Relaxed structures: In3AlAsSb3

In In3AlAsSb3, one Al atom in 4 was replaced by Zn, Cd or Sn. All runs used one cell of 32 atoms, in which the atoms and the lattice relaxed.

In3AlAsSb3 (P3m1), relaxed in r2SCAN:
{"group": "P3m1", "cell": {"a": 4.47, "c": 14.791}, "sites": [["Al", "1c", "2/3", "1/3", 0.9839], ["As", "1b", "1/3", "2/3", 0.9405], ["In", "1b", "1/3", "2/3", 0.2362], ["In", "1b", "1/3", "2/3", 0.7603], ["In", "1c", "2/3", "1/3", 0.498], ["Sb", "1b", "1/3", "2/3", 0.4272], ["Sb", "1c", "2/3", "1/3", 0.1651], ["Sb", "1c", "2/3", "1/3", 0.6889]]}

In3AlAsSb3 (P3m1), relaxed in PBEsol:
{"group": "P3m1", "cell": {"a": 4.45, "c": 14.697}, "sites": [["Al", "1b", "1/3", "2/3", 0.0171], ["As", "1a", 0, 0, 0.0588], ["In", "1a", 0, 0, 0.2394], ["In", "1a", 0, 0, 0.764], ["In", "1b", "1/3", "2/3", 0.5019], ["Sb", "1a", 0, 0, 0.5728], ["Sb", "1b", "1/3", "2/3", 0.3109], ["Sb", "1b", "1/3", "2/3", 0.8351]]}

In3AlAsSb3 (P3m1), relaxed in HSE06:
{"group": "P3m1", "cell": {"a": 4.468, "c": 14.76}, "sites": [["Al", "1c", "2/3", "1/3", 0.9841], ["As", "1b", "1/3", "2/3", 0.9403], ["In", "1b", "1/3", "2/3", 0.2361], ["In", "1b", "1/3", "2/3", 0.76], ["In", "1c", "2/3", "1/3", 0.4978], ["Sb", "1b", "1/3", "2/3", 0.4273], ["Sb", "1c", "2/3", "1/3", 0.1654], ["Sb", "1c", "2/3", "1/3", 0.6889]]}

Zn substituting for Al in In3AlAsSb3 (P3m1), 1 in 4, relaxed in r2SCAN:
{"group": "P3m1", "cell": {"a": 8.893, "c": 14.865}, "sites": [["Al", "3d", 0.1708, 0.3415, 0.9813], ["As", "1a", 0, 0, 0.9424], ["As", "3d", 0.0018, 0.5009, 0.9413], ["In", "1a", 0, 0, 0.233], ["In", "1a", 0, 0, 0.7643], ["In", "1c", "2/3", "1/3", 0.5017], ["In", "3d", 0.0028, 0.5014, 0.7642], ["In", "3d", 0.166, 0.332, 0.4988], ["In", "3d", 0.5022, 0.0044, 0.2369], ["Sb", "1a", 0, 0, 0.4238], ["Sb", "1c", "2/3", "1/3", 0.1606], ["Sb", "1c", "2/3", "1/3", 0.691], ["Sb", "3d", 0.1662, 0.3324, 0.6878], ["Sb", "3d", 0.168, 0.3361, 0.1634], ["Sb", "3d", 0.5003, 0.0006, 0.427], ["Zn", "1c", "2/3", "1/3", 0.9813]]}

Zn substituting for Al in In3AlAsSb3 (P3m1), 1 in 4, relaxed in PBEsol:
{"group": "P3m1", "cell": {"a": 8.845, "c": 14.777}, "sites": [["Al", "3d", 0.1705, 0.341, 0.9805], ["As", "1a", 0, 0, 0.9435], ["As", "3d", 0.5002, 0.0003, 0.9421], ["In", "1a", 0, 0, 0.2326], ["In", "1a", 0, 0, 0.7649], ["In", "1c", "2/3", "1/3", 0.5019], ["In", "3d", 0.0027, 0.5013, 0.7645], ["In", "3d", 0.1659, 0.3318, 0.499], ["In", "3d", 0.5025, 0.005, 0.237], ["Sb", "1a", 0, 0, 0.4234], ["Sb", "1c", "2/3", "1/3", 0.1593], ["Sb", "1c", "2/3", "1/3", 0.6911], ["Sb", "3d", 0.1661, 0.3322, 0.6881], ["Sb", "3d", 0.1683, 0.3366, 0.1631], ["Sb", "3d", 0.5003, 0.0006, 0.427], ["Zn", "1c", "2/3", "1/3", 0.98]]}

Zn substituting for Al in In3AlAsSb3 (P3m1), 1 in 4, relaxed in HSE06:
{"group": "P3m1", "cell": {"a": 8.893, "c": 14.838}, "sites": [["Al", "3d", 0.1709, 0.3419, 0.9812], ["As", "1a", 0, 0, 0.9425], ["As", "3d", 0.003, 0.5015, 0.9409], ["In", "1a", 0, 0, 0.2328], ["In", "1a", 0, 0, 0.7643], ["In", "1c", "2/3", "1/3", 0.5016], ["In", "3d", 0.0031, 0.5015, 0.7637], ["In", "3d", 0.166, 0.3319, 0.4986], ["In", "3d", 0.502, 0.0039, 0.2371], ["Sb", "1a", 0, 0, 0.4238], ["Sb", "1c", "2/3", "1/3", 0.1619], ["Sb", "1c", "2/3", "1/3", 0.691], ["Sb", "3d", 0.1661, 0.3321, 0.6878], ["Sb", "3d", 0.168, 0.3361, 0.1636], ["Sb", "3d", 0.5003, 0.0005, 0.4272], ["Zn", "1c", "2/3", "1/3", 0.9815]]}

Cd substituting for Al in In3AlAsSb3 (P3m1), 1 in 4, relaxed in r2SCAN:
{"group": "P3m1", "cell": {"a": 8.936, "c": 14.893}, "sites": [["Al", "3d", 0.172, 0.344, 0.9814], ["As", "1a", 0, 0, 0.9433], ["As", "3d", 0.0142, 0.5071, 0.9386], ["Cd", "1c", "2/3", "1/3", 0.9783], ["In", "1a", 0, 0, 0.2314], ["In", "1a", 0, 0, 0.7655], ["In", "1c", "2/3", "1/3", 0.5025], ["In", "3d", 0.0058, 0.5029, 0.762], ["In", "3d", 0.1652, 0.3305, 0.4984], ["In", "3d", 0.5011, 0.0021, 0.2388], ["Sb", "1a", 0, 0, 0.4224], ["Sb", "1c", "2/3", "1/3", 0.1681], ["Sb", "1c", "2/3", "1/3", 0.6925], ["Sb", "3d", 0, 0.5, 0.4287], ["Sb", "3d", 0.1649, 0.3299, 0.6871], ["Sb", "3d", 0.1685, 0.3369, 0.1637]]}

Cd substituting for Al in In3AlAsSb3 (P3m1), 1 in 4, relaxed in PBEsol:
{"group": "P3m1", "cell": {"a": 8.886, "c": 14.805}, "sites": [["Al", "3d", 0.1715, 0.343, 0.9806], ["As", "1a", 0, 0, 0.9446], ["As", "3d", 0.012, 0.506, 0.9392], ["Cd", "1c", "2/3", "1/3", 0.9777], ["In", "1a", 0, 0, 0.2309], ["In", "1a", 0, 0, 0.7663], ["In", "1c", "2/3", "1/3", 0.5025], ["In", "3d", 0.0056, 0.5028, 0.7621], ["In", "3d", 0.165, 0.33, 0.4986], ["In", "3d", 0.5012, 0.0024, 0.2389], ["Sb", "1a", 0, 0, 0.4219], ["Sb", "1c", "2/3", "1/3", 0.167], ["Sb", "1c", "2/3", "1/3", 0.6924], ["Sb", "3d", 0.0001, 0.5, 0.4287], ["Sb", "3d", 0.1648, 0.3296, 0.6874], ["Sb", "3d", 0.1687, 0.3373, 0.1634]]}

Cd substituting for Al in In3AlAsSb3 (P3m1), 1 in 4, relaxed in HSE06:
{"group": "P3m1", "cell": {"a": 8.933, "c": 14.867}, "sites": [["Al", "3d", 0.172, 0.344, 0.9813], ["As", "1a", 0, 0, 0.9432], ["As", "3d", 0.014, 0.507, 0.9384], ["Cd", "1c", "2/3", "1/3", 0.9794], ["In", "1a", 0, 0, 0.2314], ["In", "1a", 0, 0, 0.7653], ["In", "1c", "2/3", "1/3", 0.502], ["In", "3d", 0.0057, 0.5028, 0.7616], ["In", "3d", 0.1652, 0.3305, 0.4984], ["In", "3d", 0.5008, 0.0016, 0.2389], ["Sb", "1a", 0, 0, 0.4226], ["Sb", "1c", "2/3", "1/3", 0.1692], ["Sb", "1c", "2/3", "1/3", 0.692], ["Sb", "3d", 0.0002, 0.5001, 0.4288], ["Sb", "3d", 0.1649, 0.3299, 0.6871], ["Sb", "3d", 0.1684, 0.3369, 0.1638]]}

Sn substituting for Al in In3AlAsSb3 (P3m1), 1 in 4, relaxed in r2SCAN:
{"group": "P3m1", "cell": {"a": 9.026, "c": 14.754}, "sites": [["Al", "3d", 0.1688, 0.3377, 0.9845], ["As", "1a", 0, 0, 0.9421], ["As", "3d", 0.0247, 0.5123, 0.9383], ["In", "1a", 0, 0, 0.2356], ["In", "1a", 0, 0, 0.7617], ["In", "1c", "2/3", "1/3", 0.5017], ["In", "3d", 0.002, 0.501, 0.2369], ["In", "3d", 0.0058, 0.5029, 0.7579], ["In", "3d", 0.1665, 0.3329, 0.4963], ["Sb", "1a", 0, 0, 0.427], ["Sb", "1c", "2/3", "1/3", 0.1707], ["Sb", "1c", "2/3", "1/3", 0.6948], ["Sb", "3d", 0.1652, 0.3304, 0.6878], ["Sb", "3d", 0.1665, 0.3331, 0.1662], ["Sb", "3d", 0.5008, 0.0016, 0.429], ["Sn", "1c", "2/3", "1/3", 0.9754]]}

Sn substituting for Al in In3AlAsSb3 (P3m1), 1 in 4, relaxed in PBEsol:
{"group": "P3m1", "cell": {"a": 8.982, "c": 14.657}, "sites": [["Al", "3d", 0.1681, 0.3361, 0.9837], ["As", "1a", 0, 0, 0.9429], ["As", "3d", 0.0236, 0.5118, 0.9388], ["In", "1a", 0, 0, 0.2359], ["In", "1a", 0, 0, 0.762], ["In", "1c", "2/3", "1/3", 0.5019], ["In", "3d", 0.0021, 0.501, 0.2366], ["In", "3d", 0.0058, 0.5029, 0.758], ["In", "3d", 0.1666, 0.3331, 0.4963], ["Sb", "1a", 0, 0, 0.4274], ["Sb", "1c", "2/3", "1/3", 0.1705], ["Sb", "1c", "2/3", "1/3", 0.6951], ["Sb", "3d", 0.1652, 0.3303, 0.688], ["Sb", "3d", 0.1664, 0.3328, 0.1661], ["Sb", "3d", 0.5009, 0.0018, 0.4289], ["Sn", "1c", "2/3", "1/3", 0.9746]]}

Sn substituting for Al in In3AlAsSb3 (P3m1), 1 in 4, relaxed in HSE06:
{"group": "P3m1", "cell": {"a": 9.021, "c": 14.718}, "sites": [["Al", "3d", 0.1686, 0.3373, 0.9845], ["As", "1a", 0, 0, 0.9419], ["As", "3d", 0.0231, 0.5115, 0.9385], ["In", "1a", 0, 0, 0.2356], ["In", "1a", 0, 0, 0.7612], ["In", "1c", "2/3", "1/3", 0.5012], ["In", "3d", 0.002, 0.501, 0.2367], ["In", "3d", 0.0054, 0.5027, 0.7578], ["In", "3d", 0.1665, 0.333, 0.4963], ["Sb", "1a", 0, 0, 0.4273], ["Sb", "1c", "2/3", "1/3", 0.1709], ["Sb", "1c", "2/3", "1/3", 0.6946], ["Sb", "3d", 0.1654, 0.3307, 0.688], ["Sb", "3d", 0.1665, 0.333, 0.1665], ["Sb", "3d", 0.5007, 0.0014, 0.4291], ["Sn", "1c", "2/3", "1/3", 0.9755]]}
